Computed properties of BaSr3Sb4O14 (Amm2)

This crystal was derived from Sr2Ta2O7 (Cmcm) by replacing Ta by Sb, then replacing 25% of the Sr by Ba in an ordered pattern.

Method
The geometry is from r2SCAN (VASP, 520 eV cutoff) under symmetry constraints. Single-point runs followed with the hybrid HSE06 (VASP). Values from the machine-learned potential MACE-MPA-0 follow a separate relaxation.

Computing times, on virtual CPUs of a shared Intel Xeon server
Method | k-points | One run
r2SCAN (VASP) | 8×6×8 | 7.9 min on 16 CPUs
HSE06 (VASP) | 4×3×4 | 2.1 h on 16 CPUs
MACE-MPA-0 | n/a | 1 s on 1 CPU
One run is the wall time to compute the 22-atom cell from scratch, at fixed geometry with those k-points, plus any analysis of its bands, orbitals and charges, which differs between methods.

A machine-learned potential finds that this structure, once disturbed, distorts and gains at least 8 meV per atom. Spin-orbit coupling is left out of the properties listed below, though the crystal holds Sb.

Structure
data_BaSr3Sb4O14
_symmetry_space_group_name_H-M 'Amm2'
_symmetry_Int_Tables_number 38
_cell_length_a 5.74
_cell_length_b 3.982
_cell_length_c 27.597
_cell_angle_alpha 90
_cell_angle_beta 90
_cell_angle_gamma 90
loop_
_atom_site_label
_atom_site_fract_x
_atom_site_fract_y
_atom_site_fract_z
O1 0.2513 0 0.0003
O2 0 0 0.5451
O3 0.5 0 0.455
O4 0 0 0.356
O5 0.5 0 0.6433
O6 0.23 0 0.9043
O7 0.2666 0 0.0965
O8 0.2443 0 0.7982
O9 0.2695 0 0.2035
Ba1 0 0 0.7121
Sr1 0.5 0 0.2849
Sr2 0 0 0.4467
Sr3 0.5 0 0.5526
Sb1 0 0 0.8446
Sb2 0.5 0 0.1546
Sb3 0 0 0.0533
Sb4 0.5 0 0.9462

Stability
At 0 K, MACE-MPA-0 finds it unstable, with imaginary vibration at the zone centre (down to 29i cm⁻¹).

Properties
Band gap (eV): r2SCAN gives 0.00, HSE06 gives 0.28
Formation energy (eV/atom): r2SCAN gives −2.255, MACE-MPA-0 gives −2.168
Volume per atom (Å³): r2SCAN gives 14.34, MACE-MPA-0 gives 15.03

It has no band gap in r2SCAN.